Relaxed structures: Tl2HgSiSe4

One point defect at a time was put into Tl2HgSiSe4: Hg vacancy; Si-on-Hg antisite; H interstitial. The perfect cell has 32 atoms. Its lattice was held, and the atoms relaxed.

Tl2HgSiSe4 (I-42m), relaxed in r2SCAN:
{"group": "I-42m", "cell": {"a": 8.081, "c": 6.791}, "sites": [["Hg", "2a", 0, 0, 0], ["Se", "8i", 0.1602, 0.1602, 0.2949], ["Si", "2b", 0, 0, 0.5], ["Tl", "4c", 0, 0.5, 0]]}

Tl2HgSiSe4 (I-42m), relaxed in PBEsol:
{"group": "I-42m", "cell": {"a": 7.919, "c": 6.681}, "sites": [["Hg", "2a", 0, 0, 0], ["Se", "8i", 0.1646, 0.1646, 0.2926], ["Si", "2b", 0, 0, 0.5], ["Tl", "4c", 0, 0.5, 0]]}

A neutral Hg vacancy in Tl2HgSiSe4 (I-42m), 32-atom cell, relaxed in r2SCAN:
{"group": "I-4m2", "cell": {"a": 11.428, "c": 13.583}, "sites": [["Hg", "2b", 0, 0, 0.5], ["Hg", "2c", 0, 0.5, 0.25], ["Hg", "2d", 0, 0.5, 0.75], ["Se", "8i", 0, 0.1587, 0.3502], ["Se", "8i", 0, 0.1639, 0.8516], ["Se", "8i", 0, 0.3392, 0.6017], ["Se", "8i", 0, 0.3411, 0.1051], ["Si", "4e", 0, 0, 0.2458], ["Si", "4f", 0, 0.5, 0.5009], ["Tl", "8g", 0.2109, 0.2109, 0], ["Tl", "8h", 0.2406, 0.2594, 0.75]]}

A neutral Hg vacancy in Tl2HgSiSe4 (I-42m), 32-atom cell, relaxed in PBEsol:
{"group": "I-4m2", "cell": {"a": 11.199, "c": 13.362}, "sites": [["Hg", "2b", 0, 0, 0.5], ["Hg", "2c", 0, 0.5, 0.25], ["Hg", "2d", 0, 0.5, 0.75], ["Se", "8i", 0, 0.1633, 0.3514], ["Se", "8i", 0, 0.169, 0.8523], ["Se", "8i", 0, 0.3349, 0.6025], ["Se", "8i", 0, 0.3362, 0.1067], ["Si", "4e", 0, 0, 0.2449], ["Si", "4f", 0, 0.5, 0], ["Tl", "8g", 0.2195, 0.2195, 0], ["Tl", "8h", 0.2417, 0.2583, 0.75]]}

A neutral Si-on-Hg antisite in Tl2HgSiSe4 (I-42m), 32-atom cell, relaxed in r2SCAN:
{"group": "I-4m2", "cell": {"a": 11.428, "c": 13.583}, "sites": [["Hg", "2b", 0, 0, 0.5], ["Hg", "2c", 0, 0.5, 0.25], ["Hg", "2d", 0, 0.5, 0.75], ["Se", "8i", 0, 0.1524, 0.8898], ["Se", "8i", 0, 0.1675, 0.3125], ["Se", "8i", 0, 0.3403, 0.6073], ["Se", "8i", 0, 0.3412, 0.1], ["Si", "2a", 0, 0, 0], ["Si", "4e", 0, 0, 0.2269], ["Si", "4f", 0, 0.5, 0.5018], ["Tl", "8g", 0.2085, 0.2085, 0.5], ["Tl", "8h", 0.2498, 0.2502, 0.25]]}

A neutral Si-on-Hg antisite in Tl2HgSiSe4 (I-42m), 32-atom cell, relaxed in PBEsol:
{"group": "I-4m2", "cell": {"a": 11.199, "c": 13.362}, "sites": [["Hg", "2b", 0, 0, 0.5], ["Hg", "2c", 0, 0.5, 0.25], ["Hg", "2d", 0, 0.5, 0.75], ["Se", "8i", 0, 0.1568, 0.8884], ["Se", "8i", 0, 0.1721, 0.3164], ["Se", "8i", 0, 0.3353, 0.6086], ["Se", "8i", 0, 0.3367, 0.1011], ["Si", "2a", 0, 0, 0], ["Si", "4e", 0, 0, 0.2295], ["Si", "4f", 0, 0.5, 0.5026], ["Tl", "8g", 0.2131, 0.2131, 0.5], ["Tl", "8h", 0.2476, 0.2524, 0.75]]}

A neutral H interstitial in Tl2HgSiSe4 (I-42m), 32-atom cell, relaxed in r2SCAN:
33
Lattice="0 -8.0806 -6.7914 0 -8.0806 6.7914 -8.0806 0 6.7914" pbc="T T T"
Si -0.065 -8.104 -3.581
Se -1.404 -9.428 -2.338
Se -2.791 -5.35 -1.418
Tl -4.247 -8.02 -0.052
Tl -0.072 -4.224 -0.031
Hg -0.771 -8.899 0.26
Se -2.742 -2.711 1.292
Se -2.797 -10.843 1.413
Se -5.336 -5.309 1.412
Se -1.276 -14.784 1.886
Se -6.728 -9.324 1.908
Se -1.231 -6.669 2.007
Tl -4.006 -15.949 3.349
Tl -3.802 -7.943 3.331
Hg -4.106 -12.096 3.39
Tl -7.958 -12.048 3.355
Hg -3.899 -3.814 3.367
H -6.167 -6.117 3.906
Se -1.282 -9.317 4.663
Se -6.758 -14.799 4.827
Se -6.964 -6.921 4.858
Se -2.773 -5.313 5.342
Se -5.401 -10.832 5.393
Se -5.358 -2.738 5.357
Tl -8.055 -12.342 6.745
Hg -0.084 -8.18 6.728
Si -4.073 -4.044 6.746
Si -4.081 -12.13 6.759
Tl -4.224 -8.116 6.755
Se -5.368 -5.338 8.124
Se -6.679 -9.286 8.829
Tl -8.035 -11.853 10.123
Si -7.998 -7.962 10.147
